Relaxed structures from a DFT study of Bi on La's site in La2O3 (P-3m1)

They can include metastable forms and reference structures, such as a clean host or a free molecule. Learned potentials proposed many of the starting structures, and made any amorphous part.

A periodic cell (BiLa47O72, charge -2), relaxed in r2SCAN:
120
Lattice="-11.8058 -6.8161 0 0 -13.6322 0 -7.8705 0 12.2532" pbc="T T T"
O -5.895 -17.021 0.021
O -3.959 -6.822 0.021
O -1.953 -3.428 0.02
La -9.789 -14.775 1.48
La -5.856 -14.754 1.505
La -11.814 -11.411 1.507
La -7.871 -11.362 1.489
La -3.952 -11.32 1.481
La -9.868 -7.993 1.482
La -2.036 -7.961 1.483
La -5.942 -7.924 1.505
La -7.845 -4.484 1.485
La -3.937 -4.546 1.494
La -1.926 -1.189 1.485
Bi -11.802 -18.171 1.679
O -11.811 -15.839 2.049
O -2.009 -12.528 2.06
O -9.787 -5.71 2.054
O -7.811 -15.859 2.2
O -9.819 -12.502 2.165
O -5.909 -12.48 2.164
O -11.795 -9.164 2.201
O -7.885 -9.106 2.166
O -4.005 -9.064 2.199
O -5.901 -5.662 2.175
O -1.989 -5.69 2.176
O -3.917 -2.288 2.176
O -13.771 -14.801 3.925
O -9.846 -14.796 3.924
O -3.91 -11.356 3.925
O -13.749 -7.936 3.926
O -9.858 -7.936 3.926
O -7.9 -4.534 3.925
O -5.842 -14.733 3.964
O -11.806 -11.435 3.965
O -7.87 -11.363 3.951
O -5.966 -7.921 3.964
O -3.936 -4.546 3.959
La -13.779 -19.316 4.565
La -11.806 -15.905 4.556
La -7.837 -15.884 4.637
La -13.783 -12.526 4.615
La -9.828 -12.524 4.605
La -5.886 -12.476 4.605
La -11.805 -9.131 4.637
La -7.9 -9.087 4.607
La -3.971 -9.072 4.636
La -9.837 -5.684 4.56
La -5.923 -5.662 4.614
La -3.907 -2.268 4.615
O -11.808 -18.181 5.221
O -15.676 -20.409 6.081
O -11.802 -13.71 6.083
O -7.854 -13.625 6.104
O -13.774 -10.234 6.096
O -9.841 -10.246 6.104
O -5.919 -10.216 6.106
O -7.938 -6.78 6.079
O -3.942 -6.815 6.096
O -5.897 -3.408 6.096
O -14.085 -16.857 6.215
O -11.814 -7.182 6.217
O -9.522 -3.235 6.214
La -15.741 -18.138 7.642
La -13.802 -14.806 7.612
La -9.804 -14.792 7.641
La -15.741 -11.364 7.618
La -13.73 -7.963 7.613
La -9.875 -7.974 7.641
La -11.806 -4.546 7.581
La -7.886 -4.505 7.611
La -11.784 -11.407 7.66
La -7.87 -11.362 7.654
La -5.952 -7.952 7.659
La -5.875 -1.098 7.659
O -15.82 -15.867 8.342
O -11.798 -15.928 8.262
O -13.778 -12.497 8.265
O -9.816 -12.502 8.31
O -5.911 -12.477 8.31
O -11.801 -9.18 8.341
O -15.742 -9.096 8.264
O -7.886 -9.107 8.309
O -13.759 -5.664 8.26
O -9.861 -5.679 8.259
O -5.899 -5.681 8.264
O -7.796 -2.225 8.339
O -13.781 -7.937 10.049
O -7.883 -4.561 10.047
O -15.742 -18.195 10.091
O -13.754 -14.772 10.052
O -9.853 -14.76 10.089
O -17.785 -14.748 10.096
O -15.743 -11.362 10.054
O -11.789 -11.44 10.096
O -7.871 -11.362 10.096
O -17.651 -7.9 10.095
O -9.823 -7.947 10.09
O -11.806 -4.546 10.144
La -15.761 -15.887 10.739
La -11.809 -15.901 10.728
La -17.729 -12.485 10.722
La -13.777 -12.518 10.722
La -15.721 -9.081 10.722
La -11.813 -9.117 10.739
La -13.774 -5.689 10.726
La -9.832 -5.681 10.727
La -7.846 -2.266 10.737
La -17.719 -19.287 10.831
La -9.809 -12.504 10.831
La -7.891 -9.112 10.831
O -17.408 -16.858 12.218
O -11.846 -13.672 12.237
O -15.729 -13.613 12.23
O -17.697 -10.247 12.229
O -13.799 -10.227 12.228
O -10.148 -10.062 12.214
O -15.685 -6.836 12.233
O -7.884 -6.754 12.23
O -7.859 -0.355 12.214

A periodic cell (BiLa47O72, charge -4), relaxed in r2SCAN:
120
Lattice="-11.8058 -6.8161 0 0 -13.6322 0 -7.8705 0 12.2532" pbc="T T T"
O -5.856 -16.988 0.001
O -4.005 -6.797 0.022
O -1.95 -3.469 0.027
La -9.722 -14.776 1.528
La -5.835 -14.744 1.513
La -11.821 -11.438 1.522
La -7.85 -11.356 1.487
La -3.875 -11.317 1.528
La -9.886 -7.981 1.514
La -2.052 -7.992 1.549
La -5.971 -7.908 1.507
La -7.9 -4.489 1.528
La -3.949 -4.547 1.487
La -1.902 -1.206 1.499
Bi -12.235 -17.689 1.951
O -2.067 -12.682 2.144
O -7.769 -15.863 2.235
O -9.804 -12.493 2.166
O -5.896 -12.473 2.16
O -11.808 -9.193 2.218
O -7.897 -9.111 2.165
O -4.056 -9.041 2.198
O -9.498 -5.903 2.239
O -2.009 -5.702 2.182
O -5.918 -5.644 2.175
O -3.903 -2.287 2.178
O -11.747 -15.355 2.296
O -7.866 -11.358 3.945
O -9.743 -14.751 4.039
O -13.845 -14.731 4.023
O -5.821 -14.725 3.975
O -11.814 -11.448 3.978
O -3.948 -11.372 3.983
O -13.749 -7.962 3.99
O -9.89 -8.007 4
O -5.978 -7.921 3.965
O -7.866 -4.495 4.009
O -3.953 -4.54 3.955
La -9.821 -5.696 4.537
La -13.75 -19.264 4.562
La -11.807 -15.868 4.617
La -13.808 -12.5 4.628
La -9.818 -12.506 4.622
La -5.899 -12.475 4.62
La -7.904 -9.092 4.616
La -3.972 -9.089 4.63
La -5.923 -5.672 4.62
La -3.905 -2.27 4.62
La -7.806 -15.877 4.678
La -11.825 -9.147 4.665
O -11.766 -18.199 5.258
O -11.798 -13.666 6.132
O -13.804 -10.252 6.095
O -9.819 -10.277 6.128
O -5.949 -10.222 6.129
O -7.917 -6.817 6.095
O -4.021 -6.804 6.117
O -5.875 -3.395 6.125
O -15.735 -20.412 6.159
O -14.088 -16.881 6.223
O -7.803 -13.574 6.157
O -11.818 -7.185 6.249
O -9.527 -3.209 6.277
La -15.749 -18.15 7.644
La -13.818 -14.81 7.606
La -15.777 -11.361 7.62
La -11.815 -11.434 7.633
La -9.888 -7.982 7.638
La -13.749 -7.947 7.603
La -5.958 -7.942 7.649
La -11.798 -4.55 7.583
La -7.903 -4.498 7.616
La -9.806 -14.787 7.651
La -7.875 -11.362 7.677
La -5.869 -1.076 7.67
O -13.832 -12.519 8.226
O -15.826 -15.871 8.332
O -11.81 -15.92 8.25
O -9.817 -12.494 8.329
O -11.823 -9.186 8.307
O -15.747 -9.1 8.268
O -7.891 -9.104 8.331
O -13.762 -5.655 8.257
O -9.858 -5.697 8.265
O -5.932 -5.678 8.274
O -7.794 -2.217 8.345
O -5.924 -12.461 8.368
O -13.756 -14.771 10.028
O -11.878 -11.482 9.982
O -15.767 -11.37 10.046
O -13.823 -7.915 10.015
O -7.904 -4.552 10.032
O -15.739 -18.192 10.087
O -9.864 -14.779 10.088
O -17.779 -14.745 10.081
O -9.845 -7.96 10.095
O -17.654 -7.904 10.086
O -11.805 -4.545 10.14
O -7.882 -11.347 10.151
La -15.757 -15.894 10.741
La -11.819 -15.903 10.724
La -17.759 -12.48 10.727
La -13.806 -12.524 10.711
La -15.734 -9.081 10.723
La -11.868 -9.133 10.708
La -13.786 -5.683 10.728
La -9.838 -5.696 10.735
La -7.847 -2.259 10.746
La -9.872 -12.468 10.82
La -7.878 -9.09 10.82
La -17.738 -19.297 10.857
O -10.389 -10.275 11.99
O -17.39 -16.837 12.175
O -11.858 -13.667 12.203
O -15.707 -13.616 12.242
O -17.717 -10.287 12.208
O -13.859 -10.209 12.193
O -19.609 -7.153 12.171
O -15.684 -6.843 12.18
O -7.892 -6.731 12.15

A periodic cell (BiLa47O72, charge -3, atomic moments summing to 0.6 μB), relaxed in r2SCAN:
120
Lattice="-11.8058 -6.8161 0 0 -13.6322 0 -7.8705 0 12.2532" pbc="T T T"
O -7.84 -13.617 0.025
O -3.914 -13.625 0.02
O -4.009 -6.813 0.069
O -11.818 -15.556 0.964
La -9.702 -14.724 1.435
La -2.13 -7.919 1.436
La -5.845 -14.733 1.5
La -11.823 -11.362 1.487
La -7.858 -11.328 1.481
La -3.857 -11.344 1.544
La -9.905 -7.935 1.511
La -5.961 -7.906 1.504
La -7.943 -4.503 1.543
La -3.973 -4.536 1.485
La -1.921 -1.138 1.513
Bi -11.783 -17.687 1.683
O -7.795 -15.848 2.202
O -9.808 -12.468 2.152
O -5.895 -12.457 2.159
O -11.81 -9.115 2.223
O -7.904 -9.073 2.158
O -4.026 -9.059 2.199
O -2.013 -5.669 2.159
O -5.934 -5.643 2.186
O -3.923 -2.279 2.167
O -2.032 -12.614 2.278
O -9.778 -5.785 2.272
O -13.681 -14.799 3.853
O -9.942 -14.777 3.852
O -7.875 -11.341 3.934
O -3.942 -4.548 3.949
O -5.868 -14.719 3.954
O -11.818 -11.426 3.975
O -3.946 -11.337 4.001
O -13.776 -8.003 4.009
O -9.858 -7.991 3.996
O -5.944 -7.916 3.954
O -7.871 -4.499 4.01
La -13.828 -19.36 4.615
La -7.891 -15.843 4.608
La -13.783 -12.53 4.589
La -9.838 -12.509 4.584
La -5.919 -12.462 4.604
La -7.882 -9.077 4.615
La -3.932 -9.051 4.617
La -9.794 -5.721 4.614
La -5.913 -5.663 4.616
La -3.946 -2.281 4.611
La -11.804 -15.957 4.718
La -11.81 -9.14 4.659
O -11.815 -18.266 5.072
O -7.914 -13.593 6.042
O -11.806 -13.676 6.136
O -3.933 -13.611 6.101
O -13.794 -10.275 6.132
O -9.847 -10.269 6.127
O -5.921 -10.18 6.108
O -7.887 -6.809 6.063
O -3.892 -6.832 6.054
O -5.888 -3.366 6.094
O -13.994 -16.814 6.19
O -9.638 -16.799 6.17
O -11.815 -7.181 6.26
La -7.87 -4.453 7.543
La -15.758 -18.127 7.606
La -13.796 -14.784 7.638
La -9.831 -14.748 7.645
La -11.807 -11.412 7.645
La -15.728 -11.346 7.609
La -7.898 -11.337 7.643
La -13.742 -7.965 7.615
La -11.811 -4.556 7.551
La -5.862 -1.075 7.631
La -9.889 -7.973 7.651
La -5.958 -7.942 7.652
O -11.806 -15.94 8.245
O -13.762 -5.656 8.198
O -9.847 -5.66 8.177
O -5.905 -5.666 8.204
O -15.807 -15.855 8.321
O -13.803 -12.502 8.28
O -9.823 -12.473 8.322
O -5.927 -12.448 8.27
O -11.817 -9.171 8.345
O -15.747 -9.09 8.262
O -7.892 -9.081 8.265
O -7.813 -2.168 8.264
O -7.883 -4.469 9.88
O -15.722 -18.195 9.999
O -11.836 -11.445 10.045
O -15.742 -11.341 10.044
O -17.653 -7.873 10.049
O -13.812 -7.904 10.044
O -13.728 -14.752 10.075
O -17.776 -14.729 10.12
O -9.876 -14.744 10.056
O -7.872 -11.336 10.083
O -9.843 -7.923 10.122
O -11.818 -4.545 10.081
La -15.734 -15.899 10.728
La -11.787 -15.911 10.723
La -13.787 -12.49 10.73
La -17.781 -12.422 10.681
La -15.753 -9.068 10.721
La -11.856 -9.131 10.735
La -13.785 -5.656 10.706
La -9.781 -5.613 10.674
La -7.853 -2.219 10.704
La -17.719 -19.254 10.81
La -9.819 -12.468 10.832
La -7.893 -9.1 10.835
O -17.273 -16.983 12.133
O -10.286 -10.201 12.133
O -7.879 -6.297 12.058
O -7.882 -0.336 12.144
O -17.715 -10.216 12.185
O -13.852 -10.192 12.195
O -15.749 -6.769 12.243
O -13.736 -3.395 12.233
O -9.826 -3.411 12.207

A periodic cell (BiLa47O72, charge -1, atomic moments summing to 0.7 μB), relaxed in r2SCAN:
120
Lattice="-11.8058 -6.8161 0 0 -13.6322 0 -7.8705 0 12.2532" pbc="T T T"
O -11.819 -13.644 0.033
O -7.867 -13.627 0.006
O -3.919 -13.636 0.032
O -9.838 -10.231 0.005
O -5.911 -10.223 0.006
O -7.878 -6.801 0.034
O -3.942 -6.801 0.019
O -5.888 -3.413 0.021
O -1.98 -3.419 0.02
Bi -11.807 -18.174 1.51
La -9.814 -14.786 1.514
La -5.876 -14.76 1.521
La -11.814 -11.389 1.522
La -7.872 -11.36 1.508
La -3.933 -11.33 1.514
La -9.869 -7.966 1.515
La -1.999 -7.962 1.516
La -5.926 -7.933 1.522
La -7.867 -4.515 1.515
La -3.937 -4.544 1.512
La -1.944 -1.156 1.515
O -11.81 -15.942 2.17
O -7.834 -15.883 2.204
O -9.831 -12.505 2.174
O -5.902 -12.485 2.172
O -1.93 -12.477 2.169
O -11.808 -9.132 2.206
O -7.884 -9.092 2.174
O -3.974 -9.068 2.204
O -9.876 -5.659 2.17
O -5.906 -5.668 2.187
O -1.979 -5.688 2.187
O -3.924 -2.277 2.187
O -13.771 -14.779 3.958
O -9.843 -14.779 3.956
O -5.868 -14.746 3.971
O -11.806 -11.404 3.973
O -7.872 -11.36 3.958
O -3.925 -11.359 3.954
O -13.768 -7.942 3.958
O -9.848 -7.943 3.956
O -5.943 -7.932 3.972
O -7.884 -4.543 3.956
O -3.937 -4.544 3.969
La -7.849 -15.892 4.646
La -13.782 -12.504 4.63
La -9.832 -12.504 4.622
La -5.901 -12.486 4.622
La -11.809 -9.114 4.647
La -7.884 -9.091 4.622
La -3.959 -9.075 4.646
La -5.908 -5.67 4.629
La -3.926 -2.275 4.628
La -13.815 -19.337 4.652
La -11.809 -15.856 4.651
La -9.798 -5.702 4.651
O -11.808 -18.176 4.85
O -15.718 -20.429 6.115
O -11.803 -13.664 6.115
O -7.856 -13.625 6.128
O -13.773 -10.237 6.124
O -9.841 -10.24 6.128
O -5.917 -10.216 6.128
O -7.901 -6.803 6.116
O -3.949 -6.811 6.124
O -5.895 -3.401 6.123
O -14.002 -16.901 6.23
O -11.813 -7.082 6.231
O -9.605 -3.282 6.23
La -11.806 -4.544 7.542
La -13.805 -14.794 7.649
La -15.742 -11.36 7.648
La -13.736 -7.966 7.648
La -7.879 -4.505 7.648
La -15.743 -18.138 7.656
La -9.806 -14.787 7.654
La -11.798 -11.397 7.667
La -7.871 -11.361 7.658
La -9.871 -7.972 7.655
La -5.939 -7.941 7.667
La -5.876 -1.111 7.666
O -11.803 -15.933 8.254
O -13.783 -12.498 8.303
O -9.826 -12.5 8.323
O -5.907 -12.483 8.324
O -15.736 -9.095 8.302
O -7.881 -9.098 8.323
O -13.751 -5.663 8.254
O -9.866 -5.669 8.255
O -5.901 -5.672 8.303
O -15.799 -15.87 8.359
O -11.807 -9.155 8.358
O -7.813 -2.239 8.357
O -15.734 -18.186 10.094
O -13.75 -14.772 10.095
O -9.853 -14.77 10.092
O -17.763 -14.748 10.108
O -15.743 -11.361 10.097
O -11.799 -11.415 10.107
O -7.872 -11.361 10.092
O -17.666 -7.918 10.107
O -13.784 -7.929 10.093
O -9.835 -7.939 10.092
O -7.888 -4.564 10.093
O -11.807 -4.545 10.081
La -11.8 -15.921 10.734
La -13.764 -5.667 10.734
La -9.857 -5.677 10.735
La -17.711 -19.294 10.797
La -15.761 -15.89 10.772
La -17.72 -12.49 10.754
La -13.775 -12.507 10.754
La -9.823 -12.505 10.796
La -15.733 -9.085 10.752
La -11.81 -9.11 10.771
La -7.888 -9.098 10.796
La -7.852 -2.263 10.768
O -17.496 -16.914 12.237
O -10.057 -10.1 12.237
O -7.869 -0.254 12.237

A periodic cell (BiLa47O72, charge +1, atomic moments summing to 0.9 μB), relaxed in r2SCAN:
120
Lattice="-11.8058 -6.8161 0 0 -13.6322 0 -7.8705 0 12.2532" pbc="T T T"
O -5.92 -17.042 0.009
O -11.803 -13.655 0.03
O -7.883 -13.641 0.01
O -3.915 -13.618 0.027
O -9.839 -10.21 0.009
O -5.889 -10.23 0.009
O -7.894 -6.806 0.027
O -3.924 -6.829 0.009
O -1.961 -3.392 0.008
La -9.816 -14.763 1.491
La -5.896 -14.764 1.503
La -11.804 -11.367 1.501
La -7.87 -11.361 1.505
La -3.95 -11.345 1.491
La -9.844 -7.972 1.489
La -5.91 -7.95 1.501
La -1.986 -7.948 1.492
La -7.859 -4.53 1.49
La -3.935 -4.544 1.503
La -1.961 -1.153 1.49
Bi -11.805 -18.174 1.618
O -11.804 -16.037 2.11
O -1.852 -12.427 2.109
O -9.956 -5.615 2.108
O -7.868 -15.904 2.167
O -9.835 -12.503 2.164
O -5.898 -12.491 2.164
O -11.806 -9.089 2.167
O -7.878 -9.087 2.163
O -3.937 -9.087 2.168
O -5.907 -5.676 2.16
O -1.969 -5.685 2.161
O -3.929 -2.271 2.161
O -11.806 -18.175 3.837
O -13.745 -14.782 3.926
O -9.865 -14.78 3.925
O -5.905 -14.769 3.95
O -11.806 -11.356 3.949
O -3.91 -11.378 3.925
O -5.901 -7.954 3.949
O -13.775 -7.919 3.925
O -9.835 -7.921 3.924
O -7.897 -4.561 3.924
O -3.936 -4.544 3.95
O -7.871 -11.36 3.953
La -11.803 -15.901 4.648
La -7.872 -15.905 4.609
La -13.774 -12.497 4.606
La -9.839 -12.499 4.607
La -5.9 -12.496 4.607
La -11.805 -9.084 4.609
La -7.873 -9.086 4.607
La -3.934 -9.09 4.609
La -9.838 -5.682 4.647
La -5.905 -5.679 4.605
La -3.933 -2.271 4.606
La -13.775 -19.311 4.65
O -15.727 -20.439 6.114
O -13.727 -17.063 6.089
O -9.882 -17.067 6.088
O -15.724 -13.642 6.105
O -11.805 -13.648 6.113
O -7.882 -13.643 6.107
O -13.772 -10.203 6.105
O -9.842 -10.206 6.107
O -5.886 -10.23 6.108
O -11.806 -6.763 6.09
O -7.885 -6.808 6.114
O -5.92 -3.417 6.105
La -15.753 -18.187 7.647
La -13.768 -14.756 7.641
La -9.841 -14.752 7.646
La -15.741 -11.359 7.625
La -7.87 -11.36 7.63
La -11.799 -11.349 7.632
La -13.784 -7.953 7.641
La -9.822 -7.957 7.647
La -5.897 -7.962 7.632
La -7.862 -4.553 7.641
La -5.914 -1.136 7.632
La -11.806 -4.543 7.666
O -15.728 -15.909 8.283
O -11.807 -15.9 8.298
O -13.771 -12.487 8.283
O -9.839 -12.487 8.286
O -5.909 -12.502 8.287
O -15.748 -9.09 8.283
O -11.807 -9.073 8.284
O -7.862 -9.091 8.287
O -13.776 -5.682 8.299
O -9.834 -5.679 8.298
O -5.895 -5.685 8.283
O -7.882 -2.281 8.283
O -15.749 -18.185 10.083
O -17.71 -14.769 10.076
O -13.768 -14.757 10.09
O -9.844 -14.757 10.082
O -15.741 -11.359 10.081
O -11.804 -11.36 10.076
O -7.871 -11.36 10.068
O -17.709 -7.951 10.076
O -13.786 -7.952 10.091
O -9.826 -7.951 10.083
O -7.863 -4.554 10.091
O -11.806 -4.543 10.106
La -15.739 -15.905 10.73
La -11.801 -15.898 10.745
La -17.7 -12.506 10.735
La -13.768 -12.483 10.734
La -15.754 -9.089 10.734
La -11.804 -9.084 10.731
La -13.783 -5.677 10.744
La -9.835 -5.687 10.745
La -7.874 -2.272 10.73
La -17.732 -19.305 10.759
La -9.821 -12.481 10.759
La -7.867 -9.11 10.76
O -17.653 -17.013 12.204
O -9.891 -10.187 12.204
O -7.875 -0.065 12.203

A periodic cell (BiLa23O36, charge +2), relaxed in r2SCAN:
60
Lattice="7.8705 0 -6.1266 -3.9353 6.8161 -6.1266 3.9353 6.8161 6.1266" pbc="T T T"
O 3.953 9.079 -8.435
O 5.895 5.626 -8.285
O 1.904 5.751 -8.327
La 3.834 4.622 -7.697
La 5.846 7.919 -7.598
La 2.002 8.019 -7.599
O 3.921 6.881 -6.203
O 2.068 10.199 -6.203
O 5.869 10.155 -6.201
O 2.05 3.466 -6.135
O 7.897 6.717 -6.069
O -0.061 6.843 -6.067
O 7.856 0.426 -5.984
O 6.312 3.208 -5.984
La 3.958 2.278 -4.612
Bi 7.887 2.264 -4.65
La 2 5.644 -4.611
La -1.964 5.673 -4.615
La 6.026 5.686 -4.614
La -0.021 8.977 -4.608
La 3.952 9.081 -4.559
La 7.906 9.101 -4.616
La 5.856 12.569 -4.613
O 6.067 1.264 -3.959
O 7.932 4.341 -3.958
O 0.003 4.556 -4.016
O 4.051 4.569 -4.017
O -2.143 7.999 -3.958
O 7.815 11.417 -4.022
O 1.985 7.917 -3.934
O 5.944 7.955 -3.944
O 3.931 11.368 -3.94
O 0.016 2.267 -2.321
O 3.93 2.308 -2.153
O 6.034 5.7 -2.2
O 9.906 5.676 -2.16
O -0.012 8.973 -2.194
O 2.036 5.587 -2.134
O 3.954 9.085 -2.095
O 7.94 9.16 -2.147
O 1.89 12.497 -2.142
La 4.095 4.595 -1.567
La 0.003 11.212 -1.569
La 1.944 1.155 -1.537
La 0.018 4.49 -1.54
La 7.947 4.482 -1.473
La 1.994 7.88 -1.498
La 5.973 7.98 -1.504
La 9.898 7.97 -1.54
La 3.892 11.382 -1.502
O 3.994 6.729 -0.018
O 1.896 10.239 -0.017
O 1.619 3.154 0.15
O 7.957 6.865 0.066
La 1.993 5.657 1.514
La 5.895 5.679 1.514
La 3.955 9.082 1.455
O 3.935 4.437 2.103
O 1.98 7.918 2.107
O 5.945 7.954 2.116

A periodic cell (BiLa23O36, charge +2), relaxed in r2SCAN:
60
Lattice="7.8705 0 -6.1266 -3.9353 6.8161 -6.1266 3.9353 6.8161 6.1266" pbc="T T T"
O 5.87 5.715 -8.371
O 1.884 5.806 -8.357
O 3.978 9.078 -8.418
La 3.884 4.596 -7.683
La 5.868 7.914 -7.557
La 1.977 8.025 -7.601
O 5.746 3.514 -6.296
O 3.923 6.876 -6.175
O 2.046 10.188 -6.17
O 5.823 10.239 -6.177
O 2.022 3.494 -6.117
O 7.808 6.747 -6.078
O -0.026 6.865 -6.057
O 7.858 0.484 -5.937
La 3.907 2.357 -4.639
La -1.977 5.671 -4.642
La 1.939 5.662 -4.584
La 5.903 5.681 -4.629
La 0.012 9.013 -4.602
La 3.918 9.113 -4.555
La 7.839 9.119 -4.636
La 5.833 12.588 -4.606
Bi 7.996 2.205 -4.534
O 7.796 11.438 -4.062
O 6.069 1.389 -4.032
O 7.822 4.29 -4.034
O -0.042 4.555 -3.989
O 5.871 7.954 -3.966
O 3.95 4.602 -3.922
O 1.967 7.935 -3.907
O -2.065 8.007 -3.918
O 3.896 11.411 -3.934
O -0.052 2.282 -2.279
O 5.974 5.696 -2.178
O 9.832 5.701 -2.18
O -0.022 9.029 -2.169
O 7.832 9.135 -2.235
O 3.908 2.316 -2.132
O 1.952 5.605 -2.079
O 3.924 9.116 -2.094
O 1.858 12.531 -2.122
La -0.042 11.252 -1.569
La 1.907 1.193 -1.549
La -0.103 4.513 -1.503
La 7.9 4.517 -1.463
La 4.019 4.61 -1.533
La 1.966 7.907 -1.482
La 5.919 7.985 -1.525
La 9.795 8.046 -1.521
La 3.892 11.416 -1.51
O 3.92 6.754 0.007
O 7.918 6.88 0.044
O 1.892 10.259 -0.013
O 1.57 3.146 0.177
La 1.936 5.696 1.515
La 5.859 5.721 1.523
La 3.898 9.103 1.468
O 3.889 4.481 2.105
O 1.923 7.941 2.11
O 5.897 7.985 2.122

A periodic cell (BiLa23O36), relaxed in r2SCAN:
60
Lattice="7.8705 0 -6.1266 -3.9353 6.8161 -6.1266 3.9353 6.8161 6.1266" pbc="T T T"
O 1.932 5.714 -8.313
O 5.935 5.727 -8.34
O 3.94 9.088 -7.668
La 3.945 4.545 -7.64
La 5.913 7.932 -7.578
La 1.954 7.952 -7.585
O 5.787 3.473 -6.211
O 3.956 6.602 -6.063
O 7.872 6.704 -6.102
O -0.09 6.871 -6.097
O 6.078 10.355 -6.063
Bi 7.878 2.259 -4.84
La 3.933 9.086 -4.699
La 3.981 2.257 -4.632
La 5.897 5.626 -4.62
La -1.972 5.719 -4.63
La 1.995 5.661 -4.634
La -0.035 9.121 -4.622
La 7.876 9.117 -4.635
La 5.955 12.508 -4.622
O -0.009 4.543 -3.992
O 5.888 7.944 -4.038
O 1.974 7.967 -4.03
O 3.948 11.343 -4.038
O 6.138 1.262 -3.916
O 7.874 4.279 -3.917
O 3.936 4.504 -3.933
O -2.191 8.084 -3.905
O 7.91 11.375 -3.931
O 3.968 2.219 -2.221
O 0.002 2.27 -2.191
O 1.959 5.698 -2.214
O 5.957 5.689 -2.179
O 9.789 5.68 -2.219
O -0.011 9.036 -2.178
O 3.938 9.083 -2.225
O 7.859 9.064 -2.22
O 1.996 12.495 -2.22
La 1.978 1.132 -1.553
La 0.001 4.549 -1.552
La 1.986 7.945 -1.553
La 9.834 7.948 -1.555
La 5.9 7.966 -1.555
La 3.927 11.343 -1.557
La 3.937 4.529 -1.517
La 7.892 4.558 -1.459
La -0.003 11.363 -1.516
O 2.095 3.463 -0.087
O 0.014 13.502 -0.076
O 3.927 6.816 -0.033
O 7.973 6.872 0.028
O 1.978 10.235 -0.037
O 5.905 10.213 -0.041
O 5.712 3.486 0.071
La 1.94 5.649 1.495
La 5.877 5.666 1.492
La 3.938 9.086 1.479
O 1.973 7.935 2.129
O 5.916 7.964 2.13
O 3.904 4.562 2.195

A periodic cell (BiLa23O36), relaxed in r2SCAN:
60
Lattice="7.8705 0 -6.1266 -3.9353 6.8161 -6.1266 3.9353 6.8161 6.1266" pbc="T T T"
O 1.929 5.719 -8.318
O 5.935 5.733 -8.348
La 3.944 4.546 -7.645
La 5.918 7.929 -7.579
La 1.937 7.951 -7.584
O 3.934 9.087 -7.509
O 5.788 3.469 -6.211
O 3.956 6.559 -6.056
O 7.864 6.704 -6.112
O -0.089 6.88 -6.111
O 6.114 10.37 -6.056
Bi 7.87 2.272 -4.874
La 3.937 9.087 -4.724
La 3.982 2.255 -4.637
La 5.885 5.623 -4.629
La -1.975 5.731 -4.634
La 1.998 5.66 -4.641
La -0.04 9.133 -4.626
La 7.875 9.124 -4.642
La 5.963 12.507 -4.628
O 5.885 7.945 -4.055
O 1.973 7.974 -4.054
O 3.95 11.344 -4.055
O -0.016 4.546 -4.003
O 6.158 1.277 -3.905
O 7.867 4.248 -3.902
O 3.933 4.492 -3.931
O -2.22 8.105 -3.899
O 7.917 11.384 -3.929
O 3.964 2.219 -2.224
O -0.002 2.271 -2.201
O 1.955 5.704 -2.226
O 5.955 5.692 -2.191
O 9.778 5.679 -2.223
O -0.014 9.035 -2.188
O 3.938 9.087 -2.231
O 7.859 9.066 -2.226
O 1.996 12.498 -2.228
La 1.973 1.131 -1.566
La 0.003 4.55 -1.566
La 1.992 7.948 -1.564
La 9.83 7.948 -1.568
La 5.898 7.971 -1.565
La 3.921 11.343 -1.565
La 3.933 4.536 -1.519
La 7.884 4.568 -1.452
La -0.003 11.367 -1.518
O 2.077 3.478 -0.087
O 0.008 13.499 -0.083
O 3.929 6.821 -0.045
O 7.966 6.865 0.012
O 1.976 10.229 -0.045
O 5.904 10.213 -0.048
O 5.671 3.52 0.07
La 1.93 5.646 1.492
La 5.87 5.665 1.486
La 3.934 9.088 1.466
O 1.972 7.932 2.123
O 5.914 7.968 2.123
O 3.892 4.57 2.197

A periodic cell (BiLa23O36, charge -2), relaxed in r2SCAN:
60
Lattice="7.8705 0 -6.1266 -3.9353 6.8161 -6.1266 3.9353 6.8161 6.1266" pbc="T T T"
O 1.958 5.687 -8.438
O 5.922 5.718 -8.309
La 5.948 7.993 -7.79
La 3.907 4.506 -7.665
La 1.943 7.878 -7.675
O 3.918 9.064 -7.155
O 5.554 3.509 -6.231
O 0.147 6.712 -6.25
O 3.796 6.459 -6.081
O 6.188 10.382 -6.108
La 3.917 9.132 -4.764
La -1.967 5.611 -4.664
La 5.737 5.696 -4.729
La 7.854 9.089 -4.691
La 0.035 9.223 -4.714
La 5.982 12.487 -4.717
La 3.953 2.274 -4.621
La 1.934 5.676 -4.635
Bi 7.999 2.384 -4.515
O 7.804 4.705 -4.277
O -1.867 7.871 -4.182
O 1.978 7.991 -4.059
O 5.835 7.97 -4.067
O 3.964 11.36 -4.066
O 5.991 1.197 -4.008
O -0.026 4.513 -3.921
O 3.869 4.493 -3.9
O 7.921 11.343 -3.946
O 5.915 5.684 -2.276
O -0.008 9.129 -2.325
O -0.005 2.29 -2.187
O 9.747 5.704 -2.247
O 7.844 9.008 -2.244
O 3.933 9.098 -2.203
O 2.039 12.555 -2.213
O 3.933 2.22 -2.144
O 1.884 5.724 -2.15
La 7.842 4.534 -1.675
La 5.878 7.949 -1.584
La 1.939 8.006 -1.593
La 0.007 11.409 -1.554
La 3.962 11.369 -1.59
La 1.919 1.144 -1.452
La 3.913 4.563 -1.518
La 9.828 7.986 -1.486
La -0.032 4.54 -1.435
O -0.058 7.052 -0.177
O 7.853 6.827 -0.062
O 1.974 10.223 -0.054
O 0.008 13.321 -0.128
O 2.218 3.594 -0.024
O 5.669 3.653 0.05
O 3.957 6.863 -0.038
O 5.869 10.225 -0.044
La 2.007 5.744 1.446
La 5.938 5.724 1.455
La 3.95 9.1 1.475
O 3.934 4.669 2.173
O 1.995 7.986 2.157
O 5.896 8.003 2.187
